Relaxed structures: C10H14O4Pt

Hydrostatic pressure was applied to C10H14O4Pt. The atoms and the lattice relaxed at each pressure.

C10H14O4Pt (P-1), relaxed in r2SCAN+D3(BJ):
{"group": "P-1", "cell": {"a": 5.737, "b": 6.822, "c": 7.904, "alpha": 80.84, "beta": 70.16, "gamma": 65.32}, "sites": [["C", "2i", 0.1871, 0.1787, 0.2083], ["C", "2i", 0.2245, 0.2011, 0.3817], ["C", "2i", 0.2793, 0.2857, 0.8815], ["C", "2i", 0.2848, 0.2895, 0.056], ["C", "2i", 0.4118, 0.4085, 0.7354], ["H", "2i", 0.1099, 0.1314, 0.4945], ["H", "2i", 0.1653, 0.3708, 0.4056], ["H", "2i", 0.3527, 0.5714, 0.778], ["H", "2i", 0.3587, 0.4162, 0.6144], ["H", "2i", 0.3698, 0.674, 0.2941], ["H", "2i", 0.3792, 0.3888, 0.0749], ["H", "2i", 0.4378, 0.119, 0.3719], ["O", "2i", 0.0671, 0.054, 0.2157], ["O", "2i", 0.1748, 0.1819, 0.8299], ["Pt", "1a", 0, 0, 0]]}

C10H14O4Pt (P-1), relaxed in rVV10:
{"group": "P-1", "cell": {"a": 5.774, "b": 6.847, "c": 7.89, "alpha": 82.56, "beta": 69.87, "gamma": 65.08}, "sites": [["C", "2i", 0.1734, 0.4092, 0.2659], ["C", "2i", 0.3669, 0.8194, 0.212], ["C", "2i", 0.4239, 0.2909, 0.942], ["C", "2i", 0.4246, 0.7982, 0.3873], ["C", "2i", 0.4302, 0.2871, 0.1186], ["H", "2i", 0.0395, 0.3238, 0.2976], ["H", "2i", 0.0674, 0.5723, 0.2226], ["H", "2i", 0.2179, 0.4194, 0.3878], ["H", "2i", 0.2306, 0.3902, 0.9225], ["H", "2i", 0.239, 0.8672, 0.5011], ["H", "2i", 0.4463, 0.1171, 0.6221], ["H", "2i", 0.4639, 0.3719, 0.5875], ["O", "2i", 0.1206, 0.9449, 0.2199], ["O", "2i", 0.362, 0.8174, 0.8277], ["Pt", "1a", 0, 0, 0]]}

C10H14O4Pt (P-1), relaxed in HSE06+D3(BJ):
{"group": "P-1", "cell": {"a": 5.775, "b": 6.871, "c": 7.91, "alpha": 80.78, "beta": 70.4, "gamma": 66.16}, "sites": [["C", "2i", 0.1847, 0.1794, 0.2083], ["C", "2i", 0.2215, 0.2008, 0.3816], ["C", "2i", 0.2787, 0.2845, 0.8831], ["C", "2i", 0.2825, 0.2905, 0.0572], ["C", "2i", 0.4115, 0.406, 0.7373], ["H", "2i", 0.1059, 0.1321, 0.4939], ["H", "2i", 0.167, 0.3678, 0.405], ["H", "2i", 0.3558, 0.5666, 0.7787], ["H", "2i", 0.3587, 0.4134, 0.6163], ["H", "2i", 0.3737, 0.6752, 0.2915], ["H", "2i", 0.3758, 0.3898, 0.0765], ["H", "2i", 0.4311, 0.1187, 0.3731], ["O", "2i", 0.0664, 0.0559, 0.2141], ["O", "2i", 0.1765, 0.1801, 0.8325], ["Pt", "1a", 0, 0, 0]]}

C10H14O4Pt (P-1), at 2 GPa, relaxed in rVV10 (doubtful: two programs disagree under rVV10):
{"group": "P-1", "cell": {"a": 5.521, "b": 6.561, "c": 7.712, "alpha": 82.77, "beta": 69.63, "gamma": 67.01}, "sites": [["C", "2i", 0.1563, 0.4143, 0.2727], ["C", "2i", 0.3739, 0.8157, 0.2165], ["C", "2i", 0.4127, 0.2957, 0.9413], ["C", "2i", 0.419, 0.2924, 0.1217], ["C", "2i", 0.4337, 0.7944, 0.3948], ["H", "2i", 0.0114, 0.3277, 0.3019], ["H", "2i", 0.0543, 0.584, 0.2314], ["H", "2i", 0.2036, 0.4184, 0.398], ["H", "2i", 0.2147, 0.3968, 0.9218], ["H", "2i", 0.2434, 0.8687, 0.5106], ["H", "2i", 0.4232, 0.122, 0.6173], ["H", "2i", 0.4617, 0.3805, 0.5774], ["O", "2i", 0.1211, 0.9429, 0.2254], ["O", "2i", 0.3679, 0.8125, 0.8237], ["Pt", "1a", 0, 0, 0]]}

C10H14O4Pt (P-1), at 2 GPa, relaxed in HSE06+D3(BJ):
{"group": "P-1", "cell": {"a": 5.413, "b": 6.62, "c": 7.676, "alpha": 83.58, "beta": 69.91, "gamma": 67.76}, "sites": [["C", "2i", 0.1615, 0.4113, 0.2713], ["C", "2i", 0.3711, 0.8173, 0.2144], ["C", "2i", 0.4145, 0.2944, 0.9418], ["C", "2i", 0.4239, 0.2901, 0.1209], ["C", "2i", 0.4315, 0.7952, 0.392], ["H", "2i", 0.0127, 0.3281, 0.2989], ["H", "2i", 0.0629, 0.5772, 0.2304], ["H", "2i", 0.2097, 0.4148, 0.3965], ["H", "2i", 0.2165, 0.3946, 0.9224], ["H", "2i", 0.2418, 0.8734, 0.5069], ["H", "2i", 0.4154, 0.1297, 0.6209], ["H", "2i", 0.4735, 0.3765, 0.5798], ["O", "2i", 0.1216, 0.9419, 0.2215], ["O", "2i", 0.3634, 0.814, 0.8271], ["Pt", "1a", 0, 0, 0]]}

C10H14O4Pt (P-1), at 4 GPa, relaxed in r2SCAN+D3(BJ):
{"group": "P-1", "cell": {"a": 5.282, "b": 6.38, "c": 7.573, "alpha": 83.03, "beta": 69.64, "gamma": 68.89}, "sites": [["C", "2i", 0.1528, 0.4182, 0.2752], ["C", "2i", 0.377, 0.8159, 0.2171], ["C", "2i", 0.4082, 0.2966, 0.942], ["C", "2i", 0.4179, 0.2949, 0.1233], ["C", "2i", 0.4414, 0.7934, 0.3958], ["H", "2i", 0.002, 0.3273, 0.3088], ["H", "2i", 0.0505, 0.5869, 0.2311], ["H", "2i", 0.2052, 0.4267, 0.3996], ["H", "2i", 0.2075, 0.3994, 0.9225], ["H", "2i", 0.249, 0.8688, 0.513], ["H", "2i", 0.4045, 0.1237, 0.6184], ["H", "2i", 0.4583, 0.383, 0.5769], ["O", "2i", 0.1217, 0.9437, 0.2257], ["O", "2i", 0.3648, 0.809, 0.8229], ["Pt", "1a", 0, 0, 0]]}

C10H14O4Pt (P-1), at 4 GPa, relaxed in rVV10:
{"group": "P-1", "cell": {"a": 5.364, "b": 6.407, "c": 7.598, "alpha": 82.52, "beta": 69.34, "gamma": 68.47}, "sites": [["C", "2i", 0.1497, 0.4175, 0.2757], ["C", "2i", 0.3775, 0.8139, 0.2195], ["C", "2i", 0.4076, 0.298, 0.9404], ["C", "2i", 0.4148, 0.2959, 0.1228], ["C", "2i", 0.4399, 0.7926, 0.3992], ["H", "2i", 0.0021, 0.3246, 0.3111], ["H", "2i", 0.0449, 0.5871, 0.2315], ["H", "2i", 0.2014, 0.4268, 0.4002], ["H", "2i", 0.2075, 0.4007, 0.9205], ["H", "2i", 0.2464, 0.8648, 0.5172], ["H", "2i", 0.4134, 0.119, 0.6144], ["H", "2i", 0.4538, 0.3838, 0.5729], ["O", "2i", 0.1213, 0.9419, 0.2289], ["O", "2i", 0.369, 0.809, 0.8217], ["Pt", "1a", 0, 0, 0]]}

C10H14O4Pt (P-1), at 4 GPa, relaxed in HSE06+D3(BJ):
{"group": "P-1", "cell": {"a": 5.248, "b": 6.439, "c": 7.552, "alpha": 82.38, "beta": 69.72, "gamma": 69.21}, "sites": [["C", "2i", 0.1653, 0.2064, 0.397], ["C", "2i", 0.3493, 0.2977, 0.0595], ["C", "2i", 0.4073, 0.1846, 0.2177], ["C", "2i", 0.4267, 0.416, 0.7256], ["C", "2i", 0.4596, 0.7056, 0.1221], ["H", "2i", 0.0216, 0.1273, 0.3825], ["H", "2i", 0.041, 0.3808, 0.4253], ["H", "2i", 0.1291, 0.3998, 0.0792], ["H", "2i", 0.2415, 0.1291, 0.5139], ["H", "2i", 0.2829, 0.5831, 0.7688], ["H", "2i", 0.3063, 0.327, 0.6935], ["H", "2i", 0.3962, 0.5767, 0.3995], ["O", "2i", 0.1906, 0.8102, 0.1751], ["O", "2i", 0.3468, 0.9416, 0.7748], ["Pt", "1a", 0, 0, 0]]}
